Hexagonal Co3NiCu3In from first principles

This crystal was built from Co3NiCu3Zn (P-6m2; itself made from Pd3Ni by substitution) by replacing Zn by In.

Method
PBEsol: plane-wave DFT (GPAW), gave the structure
PET-OMat-S: machine-learned potential, relaxed for itself
LAK: meta-GGA DFT (VASP), at the PBEsol geometry

Computing times, on virtual CPUs of a shared server
Method | k-points | One run
PBEsol (GPAW) | 9×9×10 | 2.3 min on 8 CPUs
LAK (VASP) | 9×9×10 | not given
PET-OMat-S | n/a | under 1 s on 1 CPU
One run is the wall time to compute the 8-atom cell from scratch, at fixed geometry with those k-points, plus any analysis of its bands, orbitals and charges, which differs between methods.

The density of states is a broadened average over interpolated bands, and can be 20% or more from the value at the Fermi level itself. The spins were started parallel, and another order may lie lower.

Structure
The crystal is hexagonal (P-6m2). Its primitive cell in POSCAR format:
Co3NiCu3In
1.0
5.1212 0 0
-2.5606 4.4351 0
0 0 4.2099
Co Ni Cu In
3 1 3 1
Direct
0.8371 0.6742 0
0.8371 0.1629 0
0.3258 0.1629 0
0 0 0.5
0.5085 0.017 0.5
0.5085 0.4915 0.5
0.983 0.4915 0.5
0.3333 0.6667 0

Properties
Property | Method and value
Formation energy (eV/atom) | PBEsol gives 0.156, PET-OMat-S gives 0.168
Spin moment per atom (μB) | PBEsol gives 0.62, LAK gives 0.75
Volume per atom (Å³) | PBEsol gives 11.95, PET-OMat-S gives 12.46
Bulk modulus (GPa) | PET-OMat-S gives 146
Density of states at E_F (states/eV per atom) | PBEsol gives 0.99, LAK gives 0.70

It has no band gap in PBEsol, and the states at the Fermi level are mainly Co d.

Stability
At 0 K, PET-OMat-S finds no imaginary vibration in a supercell of 64 atoms. In PBEsol it is unstable against its elements.